Pd7ZnSb2As2 (I4/mmm)

The starting structure is a calculated one from the Alexandria database (agm004593314).

Our DFT code relaxed the cell in PBEsol, with our DFT code's soft PAW datasets, plane waves to 420 eV, Gaussian smearing of 0.1 eV. That geometry also served for the hybrid HSE06 (our DFT code) and GAM (VASP). A copy was also relaxed with the machine-learned potential SevenNet-0.

Computing times, on virtual CPUs of a shared AMD EPYC server
Method | k-points | One run
PBEsol (our DFT code) | 8×8×2 | 64 s on 1 CPU
GAM (VASP) | 8×8×2 | not given
r2SCAN (VASP) | 8×8×2 | not given
HSE06 (our DFT code) | 8×8×2 | 48 s on 8 CPUs
SevenNet-0 | n/a | under 1 s on 1 CPU
One run is the wall time to compute the 12-atom cell from scratch, at fixed geometry with those k-points, plus any analysis of its bands, orbitals and charges, which differs between methods.

PBEsol: This metal's shear constants change too much with the k-mesh or smearing to give. HSE06 tends to make a metal's bands too wide and its moments too large, so a GGA is often nearer to measurement. GAM is a nonseparable gradient functional of the Minnesota family, made for molecules, including those with transition metals. The density of states is a broadened average over interpolated bands, and can be 20% or more from the value at the Fermi level itself. The k-mesh alone can make changes of about 3% in the density of states, so its trend here is hardly resolved.

Formation energy (eV/atom): PBEsol gives −0.343, SevenNet-0 gives −0.373
Volume per atom (Å³): PBEsol gives 18.38, SevenNet-0 gives 19.32
Bulk modulus (GPa): PBEsol gives 121
Density of states within 0.4 eV of E_F (states/eV per atom): PBEsol gives 0.46, HSE06 gives 0.34, GAM gives 0.42
Highest phonon at Γ (cm⁻¹): PBEsol gives 273, SevenNet-0 gives 251

It has no band gap in PBEsol. It has none in HSE06 either.

At 0 K, PBEsol finds no imaginary vibration at the zone centre, though SevenNet-0 finds it unstable, with imaginary vibration at the zone centre (down to 26i cm⁻¹).

The crystal is tetragonal, I4/mmm (No. 139), with a = 3.844 Å, c = 29.858 Å. Its sites are Zn 2b (0, 0, 1/2); As 4e (0, 0, 0.1157); Pd 2a (0, 0, 0), 4e (0, 0, 0.1975), 8g (0, 1/2, 0.0659); Sb 4e (0, 0, 0.2872).